Mo2CoNiP2 (P-62m)

The starting structure is that of MnNiP (P-62m), with Mn replaced by Mo and half of the Ni replaced by Co in one ordered arrangement.

Structure relaxed by PBE in the program VASP. Relaxed separately: the machine-learned potential SevenNet-0.

Computing times, on virtual CPUs of a shared server
Method | k-points | One run
PBE (VASP) | 7×7×5 | 5.5 min on 2 CPUs
SevenNet-0 | n/a | under 1 s on 1 CPU
One run is the wall time to compute the 18-atom cell from scratch, at fixed geometry with those k-points, plus any analysis of its bands, orbitals and charges, which differs between methods.

The density of states is a broadened average over interpolated bands, and can be 20% or more from the value at the Fermi level itself. The properties listed below are for a state with no moment on Co or Ni. The formation energy's elemental references include orthorhombic P. The k-mesh alone can make changes of about 3% in the density of states, so its trend here is hardly resolved. A review of the runs doubts the density of states, as the average over energy may be far from the value at the Fermi level itself, and can even change the other way.

The crystal is hexagonal (P-62m). Its primitive cell in fractional coordinates:
a, b, c = 5.808, 5.808, 7.563 Å; α, β, γ = 90°, 90°, 120°
P 0 0 0.7431
P 0.3333 0.6667 0
P 0.6667 0.3333 0
P 0 0 0.2569
P 0.3333 0.6667 0.5
P 0.6667 0.3333 0.5
Co 0.2571 0 0.5
Co 0 0.2571 0.5
Co 0.7429 0.7429 0.5
Ni 0.2515 0 0
Ni 0 0.2515 0
Ni 0.7485 0.7485 0
Mo 0.5881 0 0.7492
Mo 0 0.5881 0.7492
Mo 0.4119 0.4119 0.7492
Mo 0.5881 0 0.2508
Mo 0 0.5881 0.2508
Mo 0.4119 0.4119 0.2508

Method | Formation energy (eV/atom) | Volume per atom (Å³) | Density of states within 0.4 eV of E_F (states/eV per atom)
PBE | −0.612 | 12.27 | 0.64
SevenNet-0 | −0.642 | 12.23 | n/a

It has no band gap in PBE, and the states at the Fermi level are mainly Mo d and Co d.

At 0 K, SevenNet-0 finds it unstable, with imaginary vibration at the zone centre (down to 68i cm⁻¹).